Monoclinic MnFeTa2O8 from first principles

MnFeTa2O8 was modelled from FeTaO4 (C2/m) by replacing 50% of the Fe by Mn in an ordered pattern.

PBE: plane-wave DFT (VASP), gave the structure
PET-OMat-S: machine-learned potential, relaxed for itself
LAK: meta-GGA DFT (VASP), at the PBE geometry

Computing times, on virtual CPUs of a shared server
Method | k-points | One run
PBE (VASP) | 9×9×5 | 3.5 min on 16 CPUs
LAK (VASP) | 9×9×5 | 8.6 min on 16 CPUs
PET-OMat-S | n/a | under 1 s on 1 CPU
One run is the wall time to compute the 12-atom cell from scratch, at fixed geometry with those k-points, plus any analysis of its bands, orbitals and charges, which differs between methods.

PBE often misses the gap of magnetic compounds like this one. The formation energy's elemental references include antiferromagnetic fcc Mn. The spins were started parallel, and another order may lie lower.

The crystal is monoclinic (Cm). Its primitive cell in POSCAR format:
MnFeTa2O8
1.0
6.3101 -1.9516 0.0088
6.3101 1.9516 0.0088
-1.9907 0 6.313
O Mn Fe Ta
8 1 1 2
Direct
0.9447 0.9447 0.1339
0.8564 0.8564 0.4805
0.6365 0.6365 0.1978
0.7481 0.7481 0.8732
0.2609 0.2609 0.1602
0.3698 0.3698 0.7955
0.1352 0.1352 0.5078
0.0527 0.0527 0.8656
0.7993 0.7993 0.1867
0.1973 0.1973 0.8049
0.8947 0.8947 0.774
0.1044 0.1044 0.2198

Property | Method and value
Formation energy (eV/atom) | PBE gives −2.257
Spin moment per atom (μB) | PBE gives 0.68, LAK gives 0.73
Volume per atom (Å³) | PBE gives 12.96, PET-OMat-S gives 13.21
Bulk modulus (GPa) | PET-OMat-S gives 159

It has no band gap in PBE, and the states at the Fermi level are mainly Fe d and Mn d.

At 0 K, PET-OMat-S finds no imaginary vibration at the zone centre. Its PBE energy of mixing from FeTaO4 and MnTaO4 in the C2/m structure is −4 meV/atom.